Relaxed structures from a DFT study of In on W's site in WS2 (P63/mmc)

They can include metastable forms and reference structures, such as a clean host or a free molecule. Learned potentials proposed many of the starting structures, and made any amorphous part.

A periodic cell (InS36W17, charge -1), relaxed in r2SCAN+rVV10:
54
Lattice="9.5115 0 0 4.7557 8.2372 0 0 0 12.4942" pbc="T T T"
S 1.71 0.813 1.518
S 7.802 0.838 1.526
S 4.746 0.915 1.546
S 9.49 3.823 1.519
S 7.959 6.423 1.518
S 11.082 6.405 1.536
S 3.178 3.67 1.568
S 6.356 3.661 1.568
S 4.76 6.428 1.571
W 3.219 1.83 3.118
W 6.268 1.82 3.119
In 9.541 1.855 3.119
W 4.769 4.588 3.118
W 11.117 4.631 3.119
W 7.908 4.676 3.119
W 6.424 7.253 3.118
W 9.508 7.318 3.119
W 12.622 7.257 3.118
S 1.71 0.812 4.718
S 7.803 0.837 4.711
S 4.746 0.913 4.692
S 3.178 3.669 4.67
S 6.356 3.661 4.669
S 9.49 3.823 4.72
S 4.761 6.428 4.666
S 7.957 6.424 4.718
S 11.083 6.404 4.701
S 3.169 1.83 7.808
S 6.34 1.829 7.807
S 9.51 1.829 7.806
S 4.755 4.576 7.807
S 7.924 4.575 7.809
S 11.096 4.575 7.807
S 6.339 7.321 7.809
S 9.511 7.323 7.809
S 12.68 7.322 7.807
W 1.588 0.918 9.369
W 4.758 0.92 9.369
W 7.929 0.918 9.369
W 3.173 3.664 9.369
W 6.343 3.663 9.369
W 9.515 3.664 9.368
W 4.758 6.409 9.368
W 7.929 6.41 9.369
W 11.101 6.409 9.368
S 3.169 1.83 10.931
S 6.34 1.829 10.931
S 9.51 1.83 10.931
S 4.755 4.575 10.93
S 7.924 4.575 10.928
S 11.096 4.575 10.929
S 6.339 7.321 10.929
S 9.512 7.321 10.929
S 12.681 7.321 10.93

A periodic cell (InS36W17, charge -1, atomic moments summing to 1.6 μB), relaxed in r2SCAN+rVV10:
54
Lattice="9.5115 0 0 4.7557 8.2372 0 0 0 12.4942" pbc="T T T"
S 1.718 0.828 1.514
S 4.769 0.899 1.519
S 7.826 0.857 1.53
S 9.503 3.83 1.511
S 7.946 6.424 1.522
S 11.088 6.433 1.522
S 3.145 3.648 1.584
S 6.346 3.664 1.573
S 4.759 6.406 1.57
W 3.259 1.779 3.12
W 6.261 1.812 3.119
In 9.543 1.857 3.118
W 4.749 4.571 3.119
W 7.893 4.668 3.119
W 11.096 4.681 3.119
W 6.395 7.247 3.119
W 9.516 7.329 3.119
W 12.633 7.26 3.12
S 1.717 0.828 4.724
S 4.77 0.898 4.72
S 7.827 0.856 4.708
S 3.144 3.648 4.654
S 6.346 3.663 4.665
S 9.503 3.829 4.727
S 4.759 6.405 4.669
S 7.946 6.423 4.716
S 11.088 6.432 4.717
S 3.17 1.83 7.808
S 6.34 1.83 7.807
S 9.511 1.83 7.805
S 4.754 4.575 7.806
S 7.924 4.575 7.808
S 11.096 4.575 7.807
S 6.338 7.321 7.809
S 9.51 7.323 7.809
S 12.681 7.322 7.806
W 1.588 0.918 9.368
W 4.759 0.92 9.369
W 7.93 0.919 9.368
W 3.173 3.664 9.368
W 6.343 3.664 9.368
W 9.514 3.664 9.368
W 4.758 6.409 9.368
W 7.928 6.409 9.368
W 11.101 6.41 9.367
S 3.169 1.83 10.93
S 6.341 1.829 10.93
S 9.511 1.83 10.931
S 4.754 4.574 10.931
S 7.924 4.574 10.928
S 11.096 4.575 10.928
S 6.339 7.32 10.929
S 9.512 7.32 10.928
S 12.681 7.321 10.929

A periodic cell (InS36W17, charge +1), relaxed in r2SCAN+rVV10:
54
Lattice="9.5115 0 0 4.7557 8.2372 0 0 0 12.4942" pbc="T T T"
S 1.74 0.785 1.515
S 4.771 0.899 1.542
S 7.843 0.865 1.545
S 9.479 3.862 1.513
S 7.954 6.426 1.486
S 11.091 6.434 1.539
S 3.122 3.63 1.594
S 6.341 3.658 1.575
S 4.755 6.403 1.571
W 3.241 1.751 3.132
W 6.278 1.817 3.122
In 9.579 1.871 3.118
W 4.737 4.564 3.125
W 7.861 4.711 3.127
W 11.065 4.678 3.119
W 6.423 7.195 3.121
W 9.506 7.32 3.125
W 12.645 7.268 3.125
S 1.736 0.787 4.734
S 4.777 0.898 4.71
S 7.848 0.865 4.699
S 3.119 3.636 4.656
S 6.342 3.658 4.676
S 9.48 3.863 4.732
S 4.753 6.404 4.676
S 11.091 6.432 4.707
S 7.955 6.423 4.763
S 3.169 1.827 7.813
S 6.337 1.829 7.814
S 9.51 1.83 7.811
S 4.75 4.573 7.812
S 7.923 4.574 7.814
S 11.095 4.575 7.81
S 6.338 7.32 7.816
S 9.51 7.325 7.815
S 12.68 7.321 7.812
W 1.588 0.918 9.372
W 4.757 0.921 9.372
W 7.931 0.92 9.371
W 3.172 3.664 9.371
W 6.341 3.663 9.371
W 9.513 3.666 9.37
W 4.756 6.409 9.37
W 7.929 6.411 9.371
W 11.101 6.408 9.369
S 3.167 1.83 10.932
S 6.339 1.83 10.93
S 9.51 1.831 10.931
S 4.75 4.574 10.929
S 7.923 4.575 10.925
S 11.094 4.577 10.929
S 6.337 7.32 10.928
S 9.513 7.32 10.927
S 12.678 7.32 10.928

A periodic cell (InS36W17, atomic moments summing to 0.8 μB), relaxed in r2SCAN+rVV10:
54
Lattice="9.5115 0 0 4.7557 8.2372 0 0 0 12.4942" pbc="T T T"
S 1.716 0.806 1.519
S 4.753 0.903 1.536
S 7.817 0.852 1.541
S 9.482 3.84 1.519
S 7.949 6.425 1.5
S 11.079 6.42 1.534
S 3.146 3.652 1.579
S 6.347 3.656 1.573
S 4.751 6.416 1.571
W 3.231 1.788 3.12
W 6.262 1.809 3.121
In 9.548 1.861 3.134
W 4.752 4.577 3.12
W 7.881 4.697 3.121
W 11.088 4.659 3.12
W 6.415 7.224 3.119
W 9.501 7.321 3.12
W 12.624 7.262 3.122
S 1.721 0.802 4.726
S 7.81 0.847 4.71
S 4.752 0.902 4.704
S 3.146 3.651 4.66
S 6.347 3.656 4.668
S 9.481 3.847 4.728
S 4.752 6.415 4.67
S 7.949 6.426 4.739
S 11.078 6.418 4.706
S 3.17 1.83 7.808
S 6.34 1.83 7.807
S 9.511 1.83 7.805
S 4.753 4.575 7.807
S 7.923 4.575 7.809
S 11.096 4.575 7.807
S 6.339 7.321 7.81
S 9.511 7.324 7.809
S 12.681 7.322 7.807
W 1.588 0.919 9.368
W 4.759 0.921 9.367
W 7.93 0.919 9.367
W 3.173 3.664 9.367
W 6.343 3.664 9.367
W 9.515 3.665 9.366
W 4.758 6.409 9.367
W 7.929 6.41 9.367
W 11.101 6.41 9.367
S 3.169 1.83 10.928
S 6.34 1.829 10.927
S 9.51 1.831 10.928
S 4.754 4.575 10.928
S 7.924 4.575 10.924
S 11.096 4.576 10.926
S 6.339 7.321 10.926
S 9.513 7.322 10.925
S 12.681 7.321 10.927

A periodic cell (InS36W17, atomic moments summing to 2.5 μB), relaxed in r2SCAN+rVV10:
54
Lattice="9.5115 0 0 4.7557 8.2372 0 0 0 12.4942" pbc="T T T"
S 1.707 0.827 1.505
S 4.767 0.907 1.536
S 7.83 0.857 1.515
S 9.497 3.82 1.504
S 7.943 6.421 1.533
S 11.092 6.426 1.534
S 3.156 3.654 1.575
S 6.345 3.662 1.571
S 4.758 6.409 1.57
W 3.233 1.793 3.12
W 6.278 1.809 3.121
In 9.539 1.853 3.118
W 4.75 4.572 3.119
W 7.912 4.654 3.12
W 11.095 4.652 3.119
W 6.397 7.27 3.119
W 9.518 7.328 3.119
W 12.631 7.276 3.118
S 1.706 0.827 4.733
S 4.766 0.906 4.704
S 7.83 0.858 4.723
S 3.155 3.655 4.663
S 6.346 3.662 4.668
S 9.497 3.82 4.735
S 4.757 6.409 4.668
S 7.943 6.421 4.706
S 11.093 6.426 4.703
S 3.17 1.829 7.809
S 6.339 1.829 7.809
S 9.511 1.829 7.807
S 4.754 4.575 7.808
S 7.924 4.575 7.809
S 11.096 4.575 7.808
S 6.339 7.32 7.81
S 9.509 7.322 7.81
S 12.682 7.322 7.808
W 1.588 0.919 9.368
W 4.759 0.919 9.369
W 7.93 0.919 9.368
W 3.174 3.664 9.368
W 6.343 3.664 9.367
W 9.515 3.665 9.367
W 4.758 6.409 9.368
W 7.928 6.409 9.368
W 11.101 6.41 9.367
S 3.169 1.83 10.928
S 6.341 1.83 10.928
S 9.51 1.83 10.929
S 4.754 4.575 10.928
S 7.924 4.575 10.926
S 11.096 4.576 10.926
S 6.339 7.321 10.927
S 9.511 7.32 10.926
S 12.68 7.321 10.927

A periodic cell (InS36W17, charge -3), relaxed in r2SCAN+rVV10:
54
Lattice="9.5115 0 0 4.7557 8.2372 0 0 0 12.4942" pbc="T T T"
S 1.715 0.832 1.528
S 4.785 0.895 1.525
S 7.845 0.851 1.527
S 9.521 3.796 1.523
S 11.111 6.421 1.532
S 3.176 3.646 1.586
S 6.357 3.66 1.576
S 4.78 6.393 1.582
S 7.958 6.412 1.554
W 3.274 1.789 3.133
W 6.271 1.813 3.129
In 9.548 1.834 3.142
W 4.768 4.564 3.131
W 7.921 4.634 3.127
W 11.126 4.654 3.129
W 12.653 7.243 3.134
W 6.402 7.257 3.135
W 9.537 7.321 3.131
S 1.724 0.826 4.747
S 7.841 0.844 4.741
S 4.789 0.894 4.736
S 3.175 3.647 4.676
S 6.361 3.66 4.679
S 9.521 3.797 4.739
S 4.778 6.39 4.687
S 7.961 6.408 4.708
S 11.11 6.418 4.73
S 3.171 1.83 7.808
S 6.341 1.827 7.806
S 9.511 1.832 7.806
S 4.756 4.576 7.803
S 7.923 4.575 7.81
S 11.096 4.576 7.808
S 6.336 7.32 7.809
S 9.511 7.323 7.807
S 12.681 7.325 7.804
W 1.588 0.918 9.37
W 4.76 0.918 9.373
W 7.93 0.919 9.372
W 3.176 3.665 9.372
W 6.34 3.66 9.372
W 9.514 3.665 9.373
W 4.754 6.409 9.372
W 7.928 6.411 9.372
W 11.1 6.411 9.371
S 3.169 1.83 10.937
S 6.342 1.827 10.941
S 9.512 1.83 10.937
S 4.756 4.576 10.941
S 7.921 4.574 10.934
S 11.097 4.577 10.935
S 6.337 7.322 10.935
S 9.512 7.322 10.937
S 12.68 7.324 10.937

A periodic cell (InS36W17, charge -2, atomic moments summing to 0.8 μB), relaxed in r2SCAN+rVV10:
54
Lattice="9.5115 0 0 4.7557 8.2372 0 0 0 12.4942" pbc="T T T"
S 1.695 0.824 1.516
S 4.75 0.909 1.534
S 7.814 0.851 1.53
S 9.488 3.811 1.514
S 7.944 6.42 1.531
S 11.081 6.413 1.534
S 3.163 3.662 1.572
S 6.341 3.664 1.57
S 4.754 6.414 1.573
W 3.228 1.818 3.121
W 6.256 1.82 3.121
In 9.541 1.857 3.129
W 4.753 4.579 3.121
W 11.109 4.638 3.121
W 7.897 4.659 3.12
W 6.399 7.257 3.122
W 9.505 7.32 3.121
W 12.623 7.256 3.122
S 1.7 0.821 4.731
S 7.811 0.847 4.718
S 4.75 0.908 4.708
S 3.163 3.662 4.67
S 6.342 3.664 4.67
S 9.488 3.813 4.731
S 4.755 6.412 4.672
S 7.944 6.419 4.71
S 11.081 6.411 4.708
S 3.17 1.83 7.804
S 6.341 1.83 7.803
S 9.511 1.831 7.803
S 4.755 4.576 7.803
S 7.925 4.575 7.805
S 11.096 4.575 7.803
S 6.339 7.321 7.806
S 9.511 7.323 7.805
S 12.681 7.323 7.803
W 1.588 0.918 9.366
W 4.759 0.92 9.367
W 7.93 0.919 9.366
W 3.173 3.664 9.367
W 6.343 3.663 9.367
W 9.514 3.665 9.367
W 4.758 6.409 9.367
W 7.928 6.41 9.367
W 11.101 6.41 9.366
S 3.169 1.83 10.93
S 6.342 1.829 10.93
S 9.511 1.83 10.93
S 4.755 4.575 10.931
S 7.924 4.575 10.928
S 11.096 4.576 10.929
S 6.339 7.322 10.928
S 9.512 7.321 10.928
S 12.681 7.323 10.929

A periodic cell (InS76W37, charge -1), relaxed in r2SCAN+rVV10:
114
Lattice="-11.0967 -8.2372 0 -12.6819 5.4914 0 -6.341 0 -12.4942" pbc="T T T"
S -15.695 -7.412 -10.967
S -17.438 -4.384 -10.969
S -8.075 0.828 -10.963
S -23.747 -4.581 -10.939
S -20.584 -4.582 -10.918
S -14.281 -4.586 -10.919
S -25.301 -1.851 -10.942
S -9.561 -1.869 -10.941
S -22.171 -1.829 -10.937
S -19.03 -1.757 -10.942
S -15.842 -1.766 -10.942
S -12.7 -1.847 -10.939
S -23.788 0.903 -10.937
S -20.613 0.938 -10.937
S -17.439 0.948 -10.939
S -14.263 0.919 -10.94
S -11.148 0.894 -10.943
S -15.798 3.629 -10.944
S -19.022 3.685 -10.918
In -17.423 -6.391 -9.372
W -14.174 -6.436 -9.372
W -25.323 -3.678 -9.372
W -22.171 -3.661 -9.372
W -12.692 -3.673 -9.372
W -19.037 -3.556 -9.372
W -15.832 -3.564 -9.372
W -7.998 -0.974 -9.372
W -23.751 -0.925 -9.372
W -20.607 -0.882 -9.372
W -17.436 -0.866 -9.372
W -14.263 -0.898 -9.372
W -11.131 -0.934 -9.372
W -22.216 1.818 -9.372
W -15.837 1.829 -9.372
W -12.69 1.827 -9.372
W -9.595 1.801 -9.372
W -19.025 1.852 -9.372
W -17.362 4.515 -9.372
S -15.695 -7.412 -7.776
S -20.584 -4.582 -7.826
S -14.281 -4.586 -7.825
S -11.107 -4.589 -7.807
S -17.438 -4.384 -7.774
S -25.3 -1.851 -7.802
S -9.561 -1.869 -7.802
S -22.171 -1.829 -7.808
S -19.03 -1.757 -7.802
S -15.843 -1.766 -7.801
S -12.7 -1.847 -7.805
S -8.075 0.828 -7.78
S -20.613 0.938 -7.807
S -17.44 0.948 -7.805
S -14.263 0.919 -7.804
S -11.148 0.894 -7.801
S -15.798 3.629 -7.8
S -19.022 3.684 -7.826
S -12.65 3.656 -7.805
S -17.437 -6.406 -4.693
S -14.263 -6.406 -4.686
S -11.096 -6.406 -4.679
S -22.192 -3.658 -4.684
S -19.024 -3.659 -4.688
S -15.85 -3.66 -4.688
S -12.68 -3.662 -4.684
S -9.512 -3.662 -4.683
S -20.61 -0.915 -4.683
S -17.437 -0.915 -4.687
S -14.266 -0.915 -4.685
S -11.095 -0.915 -4.686
S -7.926 -0.917 -4.688
S -4.754 -0.916 -4.688
S -19.023 1.831 -4.686
S -15.852 1.831 -4.686
S -12.681 1.832 -4.685
S -9.513 1.832 -4.688
S -14.266 4.579 -4.685
W -12.682 -7.321 -3.12
W -20.607 -4.576 -3.124
W -17.437 -4.575 -3.129
W -14.266 -4.576 -3.124
W -11.096 -4.575 -3.119
W -7.926 -4.576 -3.123
W -22.192 -1.83 -3.119
W -19.023 -1.83 -3.124
W -15.852 -1.83 -3.125
W -12.681 -1.83 -3.124
W -9.51 -1.83 -3.124
W -6.34 -1.83 -3.125
W -17.437 0.916 -3.125
W -14.266 0.916 -3.124
W -11.096 0.916 -3.124
W -7.926 0.916 -3.13
W -4.754 0.916 -3.129
W -15.851 3.662 -3.124
W -12.681 3.662 -3.124
S -14.27 -6.406 -1.562
S -11.096 -6.406 -1.555
S -22.192 -3.663 -1.56
S -19.021 -3.661 -1.564
S -15.853 -3.661 -1.564
S -12.683 -3.659 -1.56
S -9.509 -3.659 -1.56
S -6.34 -3.66 -1.563
S -20.605 -0.914 -1.56
S -17.436 -0.915 -1.564
S -14.267 -0.915 -1.564
S -11.096 -0.915 -1.562
S -7.925 -0.913 -1.565
S -4.755 -0.913 -1.564
S -15.852 1.831 -1.564
S -12.681 1.831 -1.562
S -9.509 1.83 -1.565
S -6.341 1.831 -1.569
S -14.267 4.575 -1.561

A periodic cell (InS76W37, charge +1), relaxed in r2SCAN+rVV10:
114
Lattice="-11.0967 -8.2372 0 -12.6819 5.4914 0 -6.341 0 -12.4942" pbc="T T T"
S -15.676 -7.408 -10.972
S -17.422 -4.378 -10.971
S -15.842 -1.745 -10.954
S -8.063 0.831 -10.957
S -23.753 -4.588 -10.94
S -20.591 -4.58 -10.922
S -14.309 -4.603 -10.904
S -25.283 -1.865 -10.948
S -12.701 -1.854 -10.94
S -9.562 -1.875 -10.937
S -22.172 -1.835 -10.933
S -19.031 -1.769 -10.942
S -23.797 0.903 -10.938
S -20.62 0.928 -10.94
S -17.45 0.943 -10.937
S -14.265 0.919 -10.936
S -11.149 0.891 -10.942
S -15.808 3.624 -10.943
S -19.021 3.674 -10.92
W -14.149 -6.484 -9.371
In -17.422 -6.397 -9.374
W -25.326 -3.682 -9.37
W -22.178 -3.67 -9.37
W -12.7 -3.676 -9.371
W -19.055 -3.567 -9.37
W -15.86 -3.519 -9.371
W -7.998 -0.97 -9.37
W -23.752 -0.922 -9.37
W -20.607 -0.889 -9.37
W -17.435 -0.873 -9.37
W -14.26 -0.904 -9.37
W -11.133 -0.938 -9.37
W -22.216 1.806 -9.37
W -19.038 1.844 -9.37
W -15.846 1.825 -9.37
W -12.691 1.828 -9.37
W -9.591 1.796 -9.37
W -17.374 4.5 -9.37
S -15.677 -7.408 -7.77
S -20.59 -4.58 -7.819
S -14.309 -4.602 -7.838
S -11.115 -4.589 -7.804
S -17.422 -4.379 -7.772
S -25.283 -1.864 -7.793
S -12.701 -1.854 -7.801
S -9.562 -1.876 -7.803
S -22.172 -1.835 -7.807
S -19.031 -1.77 -7.798
S -15.842 -1.746 -7.787
S -8.061 0.833 -7.785
S -20.62 0.928 -7.8
S -17.45 0.942 -7.803
S -14.265 0.918 -7.804
S -11.149 0.891 -7.798
S -15.808 3.625 -7.797
S -12.657 3.649 -7.8
S -19.021 3.674 -7.82
S -17.436 -6.406 -4.69
S -14.262 -6.406 -4.683
S -11.095 -6.406 -4.678
S -22.192 -3.659 -4.682
S -19.023 -3.659 -4.685
S -15.849 -3.659 -4.685
S -12.681 -3.662 -4.683
S -9.512 -3.661 -4.682
S -20.609 -0.915 -4.682
S -17.437 -0.914 -4.684
S -14.266 -0.914 -4.683
S -11.095 -0.914 -4.685
S -7.926 -0.916 -4.685
S -4.754 -0.917 -4.684
S -19.023 1.832 -4.683
S -15.852 1.831 -4.683
S -12.681 1.832 -4.683
S -9.512 1.832 -4.685
S -14.266 4.579 -4.681
W -12.681 -7.321 -3.119
W -20.607 -4.575 -3.124
W -17.436 -4.575 -3.128
W -14.266 -4.576 -3.123
W -11.096 -4.575 -3.12
W -7.926 -4.575 -3.123
W -22.191 -1.83 -3.119
W -19.022 -1.829 -3.124
W -15.851 -1.83 -3.123
W -12.681 -1.83 -3.124
W -9.51 -1.83 -3.124
W -6.34 -1.83 -3.123
W -17.437 0.916 -3.123
W -14.266 0.916 -3.123
W -11.096 0.916 -3.124
W -7.925 0.916 -3.128
W -4.754 0.916 -3.127
W -15.851 3.661 -3.123
W -12.68 3.662 -3.123
S -14.269 -6.406 -1.563
S -11.095 -6.405 -1.557
S -22.191 -3.662 -1.562
S -19.021 -3.661 -1.565
S -15.852 -3.661 -1.565
S -12.683 -3.659 -1.562
S -9.509 -3.658 -1.562
S -6.342 -3.661 -1.562
S -20.604 -0.914 -1.562
S -17.436 -0.915 -1.564
S -14.266 -0.914 -1.564
S -11.096 -0.914 -1.564
S -7.925 -0.913 -1.565
S -4.754 -0.913 -1.564
S -15.852 1.831 -1.563
S -12.681 1.832 -1.563
S -9.509 1.83 -1.565
S -6.34 1.832 -1.569
S -14.266 4.575 -1.561

A periodic cell (InS76W37, atomic moments summing to 0.8 μB), relaxed in r2SCAN+rVV10:
114
Lattice="-11.0967 -8.2372 0 -12.6819 5.4914 0 -6.341 0 -12.4942" pbc="T T T"
S -15.705 -7.42 -10.974
S -17.442 -4.401 -10.962
S -8.074 0.818 -10.956
S -23.761 -4.587 -10.937
S -20.603 -4.586 -10.92
S -14.298 -4.595 -10.911
S -25.311 -1.861 -10.943
S -12.709 -1.851 -10.937
S -9.576 -1.882 -10.946
S -22.185 -1.836 -10.935
S -19.039 -1.77 -10.938
S -15.851 -1.765 -10.947
S -23.802 0.897 -10.935
S -20.624 0.926 -10.936
S -17.454 0.939 -10.936
S -14.273 0.914 -10.938
S -11.156 0.889 -10.94
S -15.812 3.619 -10.944
S -19.035 3.678 -10.914
W -14.175 -6.453 -9.37
In -17.426 -6.404 -9.361
W -25.339 -3.685 -9.37
W -22.185 -3.666 -9.37
W -12.703 -3.676 -9.371
W -19.054 -3.571 -9.369
W -15.854 -3.55 -9.37
W -8.026 -0.985 -9.37
W -23.764 -0.928 -9.371
W -20.62 -0.893 -9.37
W -17.442 -0.878 -9.37
W -14.271 -0.903 -9.37
W -11.136 -0.942 -9.37
W -22.225 1.808 -9.371
W -19.04 1.842 -9.37
W -15.848 1.819 -9.37
W -12.7 1.822 -9.37
W -9.604 1.8 -9.37
W -17.366 4.501 -9.37
S -15.7 -7.423 -7.762
S -20.603 -4.586 -7.82
S -14.296 -4.594 -7.829
S -11.12 -4.594 -7.807
S -17.442 -4.397 -7.773
S -25.31 -1.861 -7.798
S -12.708 -1.851 -7.804
S -9.576 -1.882 -7.795
S -22.185 -1.836 -7.806
S -19.04 -1.769 -7.802
S -15.85 -1.764 -7.793
S -8.078 0.816 -7.779
S -20.625 0.926 -7.805
S -17.453 0.939 -7.804
S -14.273 0.914 -7.803
S -11.157 0.888 -7.8
S -15.811 3.619 -7.797
S -12.665 3.65 -7.804
S -19.034 3.678 -7.826
S -17.436 -6.406 -4.691
S -14.263 -6.405 -4.684
S -11.096 -6.405 -4.679
S -22.192 -3.659 -4.683
S -19.024 -3.659 -4.686
S -15.849 -3.66 -4.685
S -12.68 -3.661 -4.681
S -9.512 -3.661 -4.681
S -20.609 -0.915 -4.683
S -17.437 -0.915 -4.685
S -14.265 -0.915 -4.683
S -11.096 -0.915 -4.683
S -7.926 -0.917 -4.685
S -4.755 -0.917 -4.686
S -19.023 1.832 -4.685
S -15.851 1.831 -4.684
S -12.681 1.832 -4.683
S -9.513 1.832 -4.685
S -14.267 4.578 -4.683
W -12.681 -7.321 -3.119
W -20.608 -4.575 -3.124
W -17.436 -4.575 -3.127
W -14.266 -4.576 -3.122
W -11.096 -4.575 -3.118
W -7.925 -4.576 -3.124
W -22.192 -1.83 -3.119
W -19.022 -1.83 -3.124
W -15.851 -1.83 -3.124
W -12.681 -1.83 -3.122
W -9.51 -1.83 -3.123
W -6.34 -1.83 -3.123
W -17.437 0.916 -3.125
W -14.267 0.916 -3.123
W -11.096 0.917 -3.122
W -7.925 0.916 -3.128
W -4.754 0.916 -3.127
W -15.852 3.662 -3.123
W -12.681 3.662 -3.123
S -14.269 -6.406 -1.562
S -11.096 -6.406 -1.556
S -22.192 -3.662 -1.561
S -19.021 -3.661 -1.564
S -15.852 -3.661 -1.563
S -12.682 -3.659 -1.559
S -9.508 -3.659 -1.561
S -6.34 -3.661 -1.563
S -20.605 -0.914 -1.561
S -17.437 -0.914 -1.564
S -14.267 -0.915 -1.562
S -11.096 -0.914 -1.562
S -7.925 -0.913 -1.564
S -4.755 -0.913 -1.564
S -15.852 1.831 -1.563
S -12.681 1.833 -1.562
S -9.509 1.831 -1.565
S -6.34 1.831 -1.568
S -14.267 4.575 -1.561

A periodic cell (InS76W37, charge -3), relaxed in r2SCAN+rVV10:
114
Lattice="-11.0967 -8.2372 0 -12.6819 5.4914 0 -6.341 0 -12.4942" pbc="T T T"
S -15.705 -7.408 -10.961
S -17.424 -4.429 -10.964
S -8.04 0.831 -10.959
S -23.744 -4.595 -10.931
S -20.585 -4.586 -10.913
S -14.259 -4.592 -10.913
S -25.295 -1.864 -10.946
S -12.685 -1.851 -10.93
S -9.543 -1.873 -10.945
S -22.16 -1.839 -10.933
S -19.014 -1.78 -10.947
S -15.835 -1.785 -10.948
S -23.774 0.891 -10.932
S -20.603 0.923 -10.932
S -17.423 0.929 -10.931
S -14.252 0.907 -10.937
S -11.128 0.883 -10.947
S -15.793 3.623 -10.948
S -19.009 3.66 -10.912
In -17.418 -6.41 -9.362
W -14.146 -6.433 -9.368
W -25.324 -3.685 -9.369
W -22.165 -3.672 -9.369
W -12.675 -3.682 -9.369
W -19.045 -3.57 -9.369
W -15.8 -3.571 -9.369
W -7.978 -1.007 -9.368
W -23.745 -0.944 -9.369
W -20.586 -0.897 -9.369
W -17.423 -0.893 -9.369
W -14.262 -0.908 -9.369
W -11.106 -0.939 -9.369
W -22.205 1.815 -9.369
W -19.014 1.834 -9.369
W -15.819 1.823 -9.369
W -12.675 1.805 -9.369
W -9.599 1.808 -9.368
W -17.357 4.487 -9.368
S -15.701 -7.41 -7.771
S -20.585 -4.586 -7.825
S -14.259 -4.591 -7.824
S -11.092 -4.601 -7.806
S -17.424 -4.426 -7.772
S -25.294 -1.864 -7.791
S -12.685 -1.851 -7.807
S -9.544 -1.874 -7.792
S -22.159 -1.839 -7.806
S -19.014 -1.78 -7.792
S -15.835 -1.785 -7.791
S -8.043 0.829 -7.774
S -20.603 0.923 -7.806
S -17.423 0.929 -7.807
S -14.252 0.907 -7.802
S -11.128 0.883 -7.791
S -15.792 3.622 -7.79
S -12.647 3.643 -7.807
S -19.01 3.659 -7.825
S -17.436 -6.406 -4.693
S -14.264 -6.405 -4.685
S -11.096 -6.406 -4.68
S -22.194 -3.658 -4.683
S -19.024 -3.66 -4.688
S -15.85 -3.661 -4.688
S -12.68 -3.661 -4.683
S -9.512 -3.662 -4.682
S -20.61 -0.915 -4.682
S -17.438 -0.915 -4.686
S -14.265 -0.915 -4.684
S -11.096 -0.916 -4.685
S -7.925 -0.916 -4.688
S -4.754 -0.915 -4.687
S -19.023 1.83 -4.686
S -15.852 1.831 -4.684
S -12.682 1.832 -4.684
S -9.512 1.833 -4.688
S -14.266 4.579 -4.683
W -12.681 -7.321 -3.118
W -20.608 -4.575 -3.122
W -17.437 -4.575 -3.128
W -14.266 -4.575 -3.122
W -11.096 -4.576 -3.116
W -7.925 -4.576 -3.122
W -22.193 -1.83 -3.117
W -19.023 -1.83 -3.123
W -15.852 -1.831 -3.124
W -12.68 -1.831 -3.121
W -9.51 -1.83 -3.123
W -6.339 -1.83 -3.123
W -17.437 0.915 -3.122
W -14.266 0.915 -3.122
W -11.095 0.916 -3.124
W -7.925 0.916 -3.129
W -4.754 0.916 -3.127
W -15.851 3.663 -3.122
W -12.681 3.662 -3.121
S -14.269 -6.406 -1.559
S -11.097 -6.406 -1.552
S -22.193 -3.662 -1.557
S -19.021 -3.661 -1.562
S -15.854 -3.661 -1.561
S -12.683 -3.66 -1.557
S -9.509 -3.66 -1.557
S -6.34 -3.66 -1.559
S -20.606 -0.914 -1.557
S -17.437 -0.916 -1.561
S -14.267 -0.915 -1.561
S -11.095 -0.914 -1.56
S -7.924 -0.913 -1.563
S -4.755 -0.913 -1.562
S -15.852 1.831 -1.561
S -12.681 1.83 -1.56
S -9.51 1.83 -1.564
S -6.341 1.832 -1.566
S -14.267 4.576 -1.557
